Relaxed structures: Pb2TeSeO6

A uniaxial stress strained Pb2TeSeO6 along [010]. Positive strain is tensile. Indices refer to the conventional cell of the ordered crystal (Pm). The atoms and the rest of the lattice relaxed, so that the only stress is the imposed one.

Pb2TeSeO6 (Pm), -1% uniaxial strain along [010], relaxed in PBEsol (VASP):
{"group": "Pm", "cell": {"a": 4.439, "b": 5.616, "c": 6.694, "beta": 105.0}, "sites": [["O", "1a", 0.668, 0, 0.1214], ["O", "1b", 0.2977, 0.5, 0.8955], ["O", "2c", 0.2147, 0.2437, 0.3428], ["O", "2c", 0.8031, 0.2654, 0.6656], ["Pb", "1a", 0.3496, 0, 0.6746], ["Pb", "1b", 0.646, 0.5, 0.3109], ["Se", "1b", 0.9007, 0.5, 0.8394], ["Te", "1a", 0.1025, 0, 0.1414]]}

Pb2TeSeO6 (Pm), -2% uniaxial strain along [010], relaxed in PBEsol (VASP):
{"group": "Pm", "cell": {"a": 4.458, "b": 5.56, "c": 6.7, "beta": 104.9}, "sites": [["O", "1a", 0.6696, 0, 0.1243], ["O", "1b", 0.2967, 0.5, 0.8924], ["O", "2c", 0.2146, 0.2455, 0.3441], ["O", "2c", 0.8029, 0.2636, 0.6643], ["Pb", "1a", 0.3479, 0, 0.6751], ["Pb", "1b", 0.6477, 0.5, 0.3108], ["Se", "1b", 0.9015, 0.5, 0.8379], ["Te", "1a", 0.1016, 0, 0.1428]]}

Pb2TeSeO6 (Pm), -3% uniaxial strain along [010], relaxed in PBEsol (VASP) (doubtful):
{"group": "Pm", "cell": {"a": 4.478, "b": 5.503, "c": 6.708, "beta": 104.81}, "sites": [["O", "1a", 0.6712, 0, 0.1272], ["O", "1b", 0.2955, 0.5, 0.8892], ["O", "2c", 0.2146, 0.2471, 0.3453], ["O", "2c", 0.8027, 0.2618, 0.663], ["Pb", "1a", 0.3464, 0, 0.6755], ["Pb", "1b", 0.6494, 0.5, 0.3109], ["Se", "1b", 0.9023, 0.5, 0.8364], ["Te", "1a", 0.1006, 0, 0.1441]]}

Pb2TeSeO6 (Pm), -3% uniaxial strain along [010], other dimensions held, relaxed in PBEsol (VASP):
{"group": "Pm", "cell": {"a": 4.421, "b": 5.503, "c": 6.689, "beta": 105.13}, "sites": [["O", "1a", 0.6619, 0, 0.1261], ["O", "1b", 0.305, 0.5, 0.8908], ["O", "2c", 0.2114, 0.2473, 0.3441], ["O", "2c", 0.8051, 0.2618, 0.6643], ["Pb", "1a", 0.343, 0, 0.6761], ["Pb", "1b", 0.653, 0.5, 0.3097], ["Se", "1b", 0.9062, 0.5, 0.8382], ["Te", "1a", 0.098, 0, 0.1424]]}
